Orthorhombic RbKC2O2 from first principles

RbKC2O2 was derived from KCO (I4/mmm) by replacing 50% of the K by Rb in an ordered pattern.

Structure relaxed by HSE06 in the program VASP. Also run on that structure: SCAN (VASP). Relaxed separately: r2SCAN (VASP) and the machine-learned potential SevenNet-0.

Computing times, on virtual CPUs of a shared Intel Xeon server
Method | k-points | One run
HSE06 (VASP) | 3×3×3 | not given
r2SCAN (VASP) | 5×5×5 | not given
SCAN (VASP) | 5×5×5 | not given
TASK (GPAW) | 5×5×5 | 14 min on 8 CPUs
HSE12 (VASP) | 3×3×3 | not given
SevenNet-0 | n/a | under 1 s on 1 CPU
One run is the wall time to compute the 12-atom cell from scratch, at fixed geometry with those k-points, plus any analysis of its bands, orbitals and charges, which differs between methods. Semilocal runs correct the energies, forces and stresses of HSE06 (VASP) for a coarse k-mesh, and a single run's time leaves them out.

A machine-learned potential finds that this structure, once disturbed, distorts and gains at least 6 meV per atom. The formation energy's elemental references include diamond-cubic C. The HSE06 k-mesh is coarse, which can put its gap about 0.05 eV off.

The crystal is orthorhombic (Cmcm). Its primitive cell in POSCAR format:
RbKC2O2
1.0
-4.0707 4.0707 0
-4.0781 -4.0781 0
2.0391 2.0391 6.4844
C O Rb K
4 4 2 2
Direct
0 0.4583 0.9167
0.5 0.9471 0.8942
0.5 0.0417 0.0833
0 0.5529 0.1058
0 0.3583 0.7166
0.5 0.8469 0.6939
0.5 0.1417 0.2834
0 0.6531 0.3061
0 0.141 0.282
0.5 0.359 0.718
0.5 0.6436 0.2872
0 0.8564 0.7128

Property | Method and value
Band gap (eV) | HSE06 gives 3.41, r2SCAN gives 2.81, SCAN gives 2.60
Formation energy (eV/atom) | HSE06 gives −0.850, r2SCAN gives −0.963, SevenNet-0 gives −0.968
Volume per atom (Å³) | HSE06 gives 17.94, r2SCAN gives 17.45, SevenNet-0 gives 21.57
Bulk modulus (GPa) | SevenNet-0 gives 17
Harmonic-mean electron mass (m_e) | r2SCAN gives 0.645

In HSE06 the gap is direct in this ordered cell; the valence edge is mainly O p and C p; the conduction edge is mainly C p, O s, Rb s and K s. TASK in the program GPAW disagrees on the band gap, giving 4.83 eV.

At 0 K, SevenNet-0 finds no imaginary vibration in a supercell of 48 atoms.